Crystal record: SrWO2Se (P4/mmm)

This crystal was built from SrNbO2S (P4/mmm; itself made from SrNbO3 by substitution) by replacing S by Se, then replacing Nb by W.

Method
LDA: plane-wave DFT (VASP), gave the structure
PET-OMat-S: machine-learned potential, relaxed for itself

Computing times, on virtual CPUs of a shared server
Method | k-points | One run
LDA (VASP) | 9×9×7 | not given
r2SCAN (GPAW) | 9×9×7 | 2.6 min on 8 CPUs
PET-OMat-S | n/a | under 1 s on 1 CPU
One run is the wall time to compute the 5-atom cell from scratch, at fixed geometry with those k-points, plus any analysis of its bands, orbitals and charges, which differs between methods.

A machine-learned potential finds that this structure, once disturbed, distorts and gains at least 138 meV per atom. The density of states is a broadened average over interpolated bands, and can be 20% or more from the value at the Fermi level itself.

Properties
Formation energy (eV/atom): LDA gives −1.902
Volume per atom (Å³): LDA gives 16.22, PET-OMat-S gives 18.57
Bulk modulus (GPa): PET-OMat-S gives 103
Density of states at E_F (states/eV per atom): LDA gives 0.55
Highest phonon at Γ (cm⁻¹): LDA gives 550, PET-OMat-S gives 492

It has no band gap in LDA, and the states at the Fermi level are mainly W d.

Stability
At 0 K, LDA finds it unstable, with imaginary vibration at the zone centre (down to 126i cm⁻¹).

Structure
The crystal is tetragonal (P4/mmm). Its primitive cell in JSON:
{"lattice_angstrom": [[3.9876, 0.0, 0.0], [0.0, 3.9876, 0.0], [0.0, 0.0, 5.0998]], "species": ["O", "O", "Se", "Sr", "W"], "fractional": [[0.5, 0.0, 0.0], [0.0, 0.5, 0.0], [0.0, 0.0, 0.5], [0.5, 0.5, 0.5], [0.0, 0.0, 0.0]]}